Relaxed structures: Hg3Zn4Te7

In Hg3Zn4Te7, one Zn atom in 12 (site 4 of 4) was replaced by Cu or Cd. All runs used one cell of 42 atoms, in which the atoms and the lattice relaxed.

Hg3Zn4Te7 (Cm), relaxed in r2SCAN+D4:
{"group": "Cm", "cell": {"a": 7.681, "b": 4.434, "c": 25.616, "beta": 95.73}, "sites": [["Hg", "2a", 0.2158, 0, 0.6474], ["Hg", "2a", 0.2865, 0.5, 0.3593], ["Hg", "2a", 0.3572, 0, 0.0711], ["Te", "2a", 0.0345, 0.5, 0.6036], ["Te", "2a", 0.1052, 0, 0.3154], ["Te", "2a", 0.1758, 0.5, 0.0274], ["Te", "2a", 0.2524, 0, 0.7572], ["Te", "2a", 0.323, 0.5, 0.4691], ["Te", "2a", 0.3936, 0, 0.181], ["Te", "2a", 0.4641, 0.5, 0.8925], ["Zn", "2a", 0.0001, 0.5, 0.5004], ["Zn", "2a", 0.0707, 0, 0.2122], ["Zn", "2a", 0.1414, 0.5, 0.9243], ["Zn", "2a", 0.4297, 0.5, 0.7889]]}

Cu substituting for Zn (site 4 of 4) in Hg3Zn4Te7 (Cm), 1 in 12, relaxed in r2SCAN:
42
Lattice="6.6458 3.8369 -0.0099 0 -7.6738 0.0049 -2.187 -1.2627 -25.6288" pbc="T T T"
Te 2.263 -3.83 -24.916
Te 0.015 0.009 -24.914
Te 4.461 0.037 -24.921
Hg 0.059 -2.556 -23.721
Hg 4.462 -2.508 -23.726
Hg 2.221 1.282 -23.723
Te 4.453 -2.598 -20.959
Te -0.024 -2.518 -20.954
Te 2.281 1.317 -20.954
Cu 4.451 2.57 -20.252
Zn 0.022 -5.1 -20.239
Zn 2.24 -1.268 -20.244
Te 4.446 2.567 -17.675
Te 0.011 -5.104 -17.559
Te 2.231 -1.275 -17.564
Hg 2.281 -3.861 -16.457
Hg -0.022 -0.013 -16.463
Hg 4.443 0.069 -16.462
Te 2.221 -3.833 -13.629
Te 0.006 0.003 -13.633
Te 4.436 0.003 -13.634
Zn 0.005 -2.552 -12.819
Zn 4.438 -2.557 -12.824
Zn 2.223 1.284 -12.823
Te 0.008 -2.553 -10.171
Te 4.439 -2.553 -10.176
Te 2.221 1.283 -10.175
Hg 0.009 -5.11 -9.029
Hg 2.225 -1.274 -9.033
Hg 4.439 2.563 -9.041
Te 0.007 -5.111 -6.221
Te 2.223 -1.275 -6.226
Te 4.438 2.562 -6.232
Zn 2.224 -3.832 -5.397
Zn 0.008 0.005 -5.4
Zn 4.439 0.005 -5.402
Te 0.01 0.006 -2.752
Te 4.44 0.005 -2.753
Te 2.224 -3.832 -2.748
Zn 0.01 -2.552 -1.913
Zn 4.44 -2.553 -1.918
Zn 2.226 1.285 -1.917

Cu substituting for Zn (site 4 of 4) in Hg3Zn4Te7 (Cm), 1 in 12, relaxed in PBEsol:
42
Lattice="6.5916 3.8058 -0.0088 -0.001 -7.6099 0.0045 -2.172 -1.2539 -25.3814" pbc="T T T"
Te 2.237 -3.8 -24.665
Te 0.01 0.006 -24.664
Te 4.419 0.033 -24.67
Hg 0.049 -2.536 -23.491
Hg 4.419 -2.493 -23.496
Hg 2.199 1.27 -23.494
Te 4.415 -2.587 -20.747
Te -0.034 -2.493 -20.743
Te 2.271 1.311 -20.744
Zn 0.02 -5.06 -20.051
Zn 2.219 -1.257 -20.055
Cu 4.414 2.549 -20.056
Te 4.41 2.547 -17.508
Te 0.012 -5.062 -17.391
Te 2.213 -1.263 -17.395
Hg 2.258 -3.825 -16.302
Hg -0.023 -0.013 -16.306
Hg 4.407 0.064 -16.306
Te 2.206 -3.799 -13.502
Te 0.009 0.005 -13.504
Te 4.403 0.006 -13.506
Zn 0.008 -2.53 -12.701
Zn 4.404 -2.532 -12.705
Zn 2.208 1.275 -12.705
Te 0.009 -2.532 -10.072
Te 4.403 -2.531 -10.077
Te 2.204 1.273 -10.077
Hg 4.403 2.542 -8.956
Hg 0.008 -5.067 -8.944
Hg 2.206 -1.263 -8.948
Te 0.005 -5.07 -6.161
Te 2.203 -1.265 -6.165
Te 4.4 2.54 -6.171
Zn 4.4 0.004 -5.351
Zn 2.203 -3.802 -5.347
Zn 0.006 0.003 -5.349
Te 2.203 -3.801 -2.716
Te 0.007 0.004 -2.72
Te 4.4 0.004 -2.721
Zn 0.006 -2.533 -1.893
Zn 4.4 -2.533 -1.897
Zn 2.205 1.273 -1.897

Cu substituting for Zn (site 4 of 4) in Hg3Zn4Te7 (Cm), 1 in 12, relaxed in r2SCAN+D4:
42
Lattice="6.6177 3.8207 -0.0044 -0.0006 -7.6404 0.0022 -2.1935 -1.2664 -25.5136" pbc="T T T"
Te 2.237 -3.823 -24.801
Te -0.003 -0.002 -24.801
Te 4.425 0.029 -24.804
Hg 0.043 -2.555 -23.613
Hg 4.426 -2.505 -23.615
Hg 2.192 1.266 -23.614
Te 4.421 -2.593 -20.857
Te -0.036 -2.515 -20.855
Te 2.26 1.305 -20.855
Zn 2.216 -1.268 -20.152
Cu 4.421 2.552 -20.159
Zn 0.009 -5.087 -20.15
Te 4.419 2.551 -17.595
Te 0.005 -5.088 -17.482
Te 2.213 -1.272 -17.485
Hg 2.259 -3.846 -16.381
Hg -0.037 -0.021 -16.383
Hg 4.416 0.06 -16.383
Te 2.208 -3.819 -13.568
Te 0.002 0.001 -13.569
Te 4.414 0.002 -13.57
Zn 0.001 -2.544 -12.765
Zn 4.414 -2.547 -12.767
Zn 2.21 1.276 -12.767
Te 0.004 -2.545 -10.128
Te 4.415 -2.544 -10.13
Te 2.207 1.274 -10.13
Hg 0.003 -5.091 -8.986
Hg 2.21 -1.272 -8.988
Hg 4.414 2.549 -8.994
Te 0.003 -5.091 -6.192
Te 2.209 -1.272 -6.194
Te 4.415 2.549 -6.198
Zn 2.21 -3.818 -5.372
Zn 0.003 0.002 -5.375
Zn 4.415 0.003 -5.375
Te 2.21 -3.817 -2.734
Te 0.005 0.003 -2.738
Te 4.416 0.003 -2.737
Zn 0.005 -2.544 -1.905
Zn 4.416 -2.544 -1.908
Zn 2.211 1.277 -1.907

Cd substituting for Zn (site 4 of 4) in Hg3Zn4Te7 (Cm), 1 in 12, relaxed in r2SCAN:
42
Lattice="6.7071 3.8721 -0.0001 -0.0004 -7.7436 0.0001 -2.2353 -1.2905 -25.6548" pbc="T T T"
Te 2.255 -3.883 -24.981
Te -0.019 -0.011 -24.981
Te 4.471 0.023 -24.981
Hg 0.024 -2.596 -23.884
Hg 4.471 -2.553 -23.884
Hg 2.211 1.276 -23.883
Te 0.112 -2.645 -21.071
Te 4.473 -2.453 -21.07
Te 2.127 1.227 -21.07
Zn 0.001 -5.162 -20.206
Zn 2.237 -1.291 -20.206
Cd 4.473 2.582 -20.203
Te -0.001 -5.162 -17.556
Te 2.235 -1.291 -17.556
Te 4.471 2.582 -17.395
Hg 2.2 -3.852 -16.4
Hg 0.033 0.02 -16.401
Hg 4.47 -0.039 -16.4
Te 2.228 -3.867 -13.582
Te 0.009 0.005 -13.583
Te 4.472 -0.009 -13.582
Zn -0.003 -2.579 -12.789
Zn 4.472 -2.585 -12.789
Zn 2.239 1.292 -12.789
Te -0.004 -2.577 -10.146
Te 4.472 -2.585 -10.146
Te 2.238 1.293 -10.146
Hg -0.001 -5.16 -9.051
Hg 2.237 -1.291 -9.051
Hg 4.469 2.581 -9.037
Te 0 -5.161 -6.232
Te 2.237 -1.291 -6.232
Te 4.47 2.581 -6.224
Zn 2.234 -3.87 -5.422
Zn 0.002 0.001 -5.433
Zn 4.472 -0.002 -5.422
Te 2.235 -3.871 -2.767
Te 0.001 0 -2.781
Te 4.472 0 -2.767
Zn 0 -2.576 -1.964
Zn 4.475 -2.584 -1.964
Zn 2.232 1.289 -1.964

Cd substituting for Zn (site 4 of 4) in Hg3Zn4Te7 (Cm), 1 in 12, relaxed in PBEsol:
42
Lattice="6.6527 3.8411 -0.0002 -0.0008 -7.6808 0.0002 -2.2174 -1.2796 -25.4052" pbc="T T T"
Te 2.236 -3.851 -24.733
Te -0.019 -0.011 -24.734
Te 4.435 0.023 -24.734
Hg 0.023 -2.574 -23.653
Hg 4.434 -2.532 -23.653
Hg 2.193 1.267 -23.652
Te 0.107 -2.62 -20.864
Te 4.435 -2.435 -20.864
Te 2.112 1.22 -20.863
Zn 0 -5.119 -20.009
Zn 2.218 -1.279 -20.009
Cd 4.435 2.562 -20.011
Te 0 -5.12 -17.379
Te 2.218 -1.28 -17.379
Te 4.436 2.561 -17.227
Hg 2.185 -3.822 -16.242
Hg 0.032 0.018 -16.242
Hg 4.435 -0.036 -16.242
Te 2.209 -3.835 -13.449
Te 0.008 0.005 -13.45
Te 4.435 -0.008 -13.449
Zn -0.005 -2.557 -12.668
Zn 4.435 -2.564 -12.668
Zn 2.222 1.283 -12.668
Te -0.003 -2.556 -10.044
Te 4.437 -2.565 -10.044
Te 2.221 1.282 -10.044
Hg 0 -5.118 -8.965
Hg 2.22 -1.281 -8.966
Hg 4.434 2.559 -8.951
Te -0.001 -5.119 -6.172
Te 2.218 -1.281 -6.172
Te 4.433 2.56 -6.163
Zn 2.214 -3.839 -5.374
Zn 0.001 0.001 -5.385
Zn 4.434 -0.002 -5.374
Te 0.001 0.001 -2.752
Te 2.217 -3.839 -2.737
Te 4.435 0 -2.737
Zn -0.001 -2.555 -1.948
Zn 4.438 -2.562 -1.948
Zn 2.214 1.279 -1.948

Cd substituting for Zn (site 4 of 4) in Hg3Zn4Te7 (Cm), 1 in 12, relaxed in r2SCAN+D4:
42
Lattice="6.6761 3.8544 -0.0001 -0.0005 -7.708 0.0001 -2.225 -1.2846 -25.5527" pbc="T T T"
Te 2.244 -3.865 -24.885
Te -0.019 -0.011 -24.885
Te 4.45 0.022 -24.885
Hg 0.023 -2.583 -23.787
Hg 4.45 -2.542 -23.788
Hg 2.202 1.271 -23.786
Te 0.111 -2.633 -20.986
Te 4.451 -2.441 -20.986
Te 2.116 1.222 -20.986
Zn 0 -5.138 -20.127
Zn 2.226 -1.284 -20.127
Cd 4.452 2.57 -20.126
Te 0 -5.138 -17.488
Te 2.226 -1.285 -17.488
Te 4.451 2.57 -17.327
Hg 2.19 -3.834 -16.331
Hg 0.035 0.02 -16.332
Hg 4.45 -0.04 -16.331
Te 2.217 -3.849 -13.526
Te 0.009 0.005 -13.527
Te 4.451 -0.009 -13.526
Zn -0.004 -2.567 -12.739
Zn 4.451 -2.574 -12.74
Zn 2.229 1.287 -12.739
Te -0.004 -2.565 -10.107
Te 4.452 -2.574 -10.107
Te 2.229 1.287 -10.107
Hg 0 -5.136 -9.012
Hg 2.228 -1.286 -9.012
Hg 4.449 2.568 -8.995
Te 0 -5.137 -6.206
Te 2.227 -1.285 -6.206
Te 4.449 2.569 -6.196
Zn 2.223 -3.853 -5.401
Zn 0.002 0.001 -5.413
Zn 4.45 -0.002 -5.402
Te 2.225 -3.853 -2.756
Te 0.001 0.001 -2.771
Te 4.451 0 -2.757
Zn 0 -2.564 -1.96
Zn 4.455 -2.572 -1.96
Zn 2.222 1.283 -1.96
